Relaxed structures: TiTaAl2

In TiTaAl2, every Ta atom was replaced by Ag or W. Each began in the structure of TiTaAl2, and the atoms and the lattice relaxed within its symmetry.

TiTaAl2 (I4/mmm), relaxed in r2SCAN (VASP):
{"group": "I4/mmm", "cell": {"a": 3.982, "c": 8.175}, "sites": [["Al", "4d", 0, 0.5, 0.25], ["Ta", "2b", 0, 0, 0.5], ["Ti", "2a", 0, 0, 0]]}

TiTaAl2 (I4/mmm), relaxed in RPBE (SIESTA):
{"group": "I4/mmm", "cell": {"a": 4.022, "c": 8.251}, "sites": [["Al", "4d", 0, 0.5, 0.25], ["Ta", "2b", 0, 0, 0.5], ["Ti", "2a", 0, 0, 0]]}

TiAgAl2 (Fm-3m), spin-polarized, relaxed in RPBE (SIESTA):
{"group": "Fm-3m", "cell": {"a": 6.467}, "sites": [["Ag", "4b", 0, 0, 0.5], ["Al", "8c", 0.25, 0.25, 0.25], ["Ti", "4a", 0, 0, 0]]}

TiWAl2 (I4/mmm), unstable to distortion according to a learned potential, relaxed in PBEsol (GPAW):
{"group": "I4/mmm", "cell": {"a": 3.866, "c": 8.167}, "sites": [["Al", "4d", 0, 0.5, 0.25], ["Ti", "2a", 0, 0, 0], ["W", "2b", 0, 0, 0.5]]}

TiWAl2 (I4/mmm), unstable to distortion according to a learned potential, relaxed in r2SCAN (VASP):
{"group": "I4/mmm", "cell": {"a": 3.881, "c": 8.188}, "sites": [["Al", "4d", 0, 0.5, 0.25], ["Ti", "2a", 0, 0, 0], ["W", "2b", 0, 0, 0.5]]}

TiWAl2 (I4/mmm), unstable to distortion according to a learned potential, relaxed in RPBE (SIESTA):
{"group": "I4/mmm", "cell": {"a": 3.925, "c": 8.248}, "sites": [["Al", "4d", 0, 0.5, 0.25], ["Ti", "2a", 0, 0, 0], ["W", "2b", 0, 0, 0.5]]}
